Computed properties of HfCoSi2 (Pmmm)

This crystal was derived from ZrTiSi2 (Pmm2; itself made from TiSi by substitution) by replacing Zr by Hf, then replacing Ti by Co.

The geometry is from PBEsol (VASP, 450 eV cutoff) under symmetry constraints. Values from r2SCAN (our DFT code) and PBE (our DFT code) follow a separate relaxation.

Computing times, on virtual CPUs of a shared Intel Xeon (Granite Rapids) server
Method | k-points | One run
PBEsol (VASP) | 9×9×8 | not given
PBE (our DFT code) | 9×9×8 | 17 s on 1 CPU
r2SCAN (our DFT code) | 9×9×8 | 84 s on 1 CPU
One run is the wall time to compute the 4-atom cell from scratch, at fixed geometry with those k-points, plus any analysis of its bands, orbitals and charges, which differs between methods.

A machine-learned potential finds that this structure, once disturbed, distorts and gains at least 171 meV per atom. The relaxed crystal lies within 0.1 Å of the higher symmetry P4/mmm. In a test of crystals so near a higher symmetry, about one in twenty had stopped over 1 meV per atom short of its minimum. The density of states is a broadened average over interpolated bands, and can be 20% or more from the value at the Fermi level itself. The properties listed below are for a state with no moment on Co. The Fermi velocity is from interpolated bands, which at times puts it 10 to 20% too low.

Method | Formation energy (eV/atom) | Volume per atom (Å³) | Density of states at E_F (states/eV per atom) | Mean Fermi velocity (10⁵ m/s)
PBEsol | −0.463 | 13.63 | 0.56 | 4.2
r2SCAN | −0.272 | 13.75 | 0.53 | 4.4
PBE | −0.355 | 14.11 | 0.58 | 4.1

It has no band gap in PBEsol. The machine-learned potential SevenNet-l3i5 has no result, as it relaxes the parent to another structure.

At 0 K, PBEsol in our DFT code finds it unstable, with imaginary vibration at the zone centre (down to 49i cm⁻¹).

data_HfCoSi2
_symmetry_space_group_name_H-M 'Pmmm'
_symmetry_Int_Tables_number 47
_cell_length_a 3.741
_cell_length_b 3.791
_cell_length_c 3.845
_cell_angle_alpha 90
_cell_angle_beta 90
_cell_angle_gamma 90
loop_
_atom_site_label
_atom_site_fract_x
_atom_site_fract_y
_atom_site_fract_z
Si1 0.5 0.5 0
Si2 0.5 0 0.5
Co1 0 0.5 0.5
Hf1 0 0 0